Relaxed structures: YMn2Al2C

One point defect at a time was put into YMn2Al2C: Al vacancy; Mn-on-Al antisite; Mn vacancy. The perfect cell has 24 atoms. Its lattice was held, and the atoms relaxed.

YMn2Al2C (P4/mmm), spin-polarized, relaxed in r2SCAN:
{"group": "P4/mmm", "cell": {"a": 3.889, "c": 5.677}, "sites": [["Al", "2h", 0.5, 0.5, 0.2286], ["C", "1b", 0, 0, 0.5], ["Mn", "2e", 0, 0.5, 0.5], ["Y", "1a", 0, 0, 0]]}

A neutral Al vacancy in YMn2Al2C (P4/mmm), 24-atom cell, spin-polarized, relaxed in r2SCAN:
{"group": "I4mm", "cell": {"a": 7.778, "c": 11.354}, "sites": [["Al", "2a", 0, 0, 0.1367], ["Al", "2a", 0, 0, 0.6378], ["Al", "2a", 0, 0, 0.8647], ["Al", "4b", 0, 0.5, 0.1374], ["Al", "4b", 0, 0.5, 0.3637], ["C", "8c", 0.2491, 0.2491, 0.494], ["Mn", "8d", 0, 0.2493, 0.0009], ["Mn", "8d", 0, 0.2517, 0.4997], ["Y", "8c", 0.2468, 0.2468, 0.2534]]}

A neutral Al vacancy in YMn2Al2C (P4/mmm), 24-atom cell, spin-polarized, relaxed in PBEsol:
{"group": "I4mm", "cell": {"a": 7.748, "c": 11.05}, "sites": [["Al", "2a", 0, 0, 0.1381], ["Al", "2a", 0, 0, 0.6337], ["Al", "2a", 0, 0, 0.8659], ["Al", "4b", 0, 0.5, 0.1342], ["Al", "4b", 0, 0.5, 0.3665], ["C", "8c", 0.2481, 0.2481, 0.4949], ["Mn", "8d", 0, 0.2493, 0.0012], ["Mn", "8d", 0, 0.25, 0.4995], ["Y", "8c", 0.2471, 0.2471, 0.253]]}

A neutral Mn-on-Al antisite in YMn2Al2C (P4/mmm), 24-atom cell, spin-polarized, relaxed in r2SCAN:
{"group": "I4mm", "cell": {"a": 7.778, "c": 11.354}, "sites": [["Al", "2a", 0, 0, 0.1372], ["Al", "2a", 0, 0, 0.6355], ["Al", "2a", 0, 0, 0.8636], ["Al", "4b", 0, 0.5, 0.1354], ["Al", "4b", 0, 0.5, 0.3649], ["C", "8c", 0.2495, 0.2495, 0.4988], ["Mn", "2a", 0, 0, 0.3606], ["Mn", "8d", 0, 0.2488, 0.9993], ["Mn", "8d", 0, 0.2519, 0.5019], ["Y", "8c", 0.2489, 0.2489, 0.2507]]}

A neutral Mn-on-Al antisite in YMn2Al2C (P4/mmm), 24-atom cell, spin-polarized, relaxed in PBEsol:
{"group": "I4mm", "cell": {"a": 7.748, "c": 11.05}, "sites": [["Al", "2a", 0, 0, 0.1425], ["Al", "2a", 0, 0, 0.6318], ["Al", "2a", 0, 0, 0.8653], ["Al", "4b", 0, 0.5, 0.1324], ["Al", "4b", 0, 0.5, 0.3659], ["C", "8c", 0.2492, 0.2492, 0.9996], ["Mn", "2a", 0, 0, 0.3743], ["Mn", "8d", 0, 0.2488, 0.0002], ["Mn", "8d", 0, 0.25, 0.4962], ["Y", "8c", 0.2475, 0.2475, 0.2513]]}

A neutral Mn vacancy in YMn2Al2C (P4/mmm), 24-atom cell, spin-polarized, relaxed in r2SCAN:
{"group": "Immm", "cell": {"a": 7.778, "b": 7.778, "c": 11.354}, "sites": [["Al", "8l", 0, 0.1962, 0.1249], ["Al", "8l", 0, 0.2504, 0.3596], ["C", "4e", 0.2338, 0, 0], ["C", "4f", 0.2499, 0, 0.5], ["Mn", "2b", 0, 0.5, 0.5], ["Mn", "2c", 0, 0, 0.5], ["Mn", "2d", 0, 0.5, 0], ["Mn", "8n", 0.2431, 0.2549, 0.5], ["Y", "8m", 0.2358, 0.5, 0.2346]]}

A neutral Mn vacancy in YMn2Al2C (P4/mmm), 24-atom cell, spin-polarized, relaxed in PBEsol (doubtful):
{"group": "Immm", "cell": {"a": 7.748, "b": 7.748, "c": 11.05}, "sites": [["Al", "8l", 0, 0.2028, 0.1209], ["Al", "8l", 0, 0.2483, 0.3611], ["C", "4e", 0.2354, 0, 0], ["C", "4f", 0.2477, 0, 0.5], ["Mn", "2b", 0, 0.5, 0.5], ["Mn", "2c", 0, 0, 0.5], ["Mn", "2d", 0, 0.5, 0], ["Mn", "8n", 0.2424, 0.2531, 0.5], ["Y", "8m", 0.2359, 0.5, 0.2364]]}
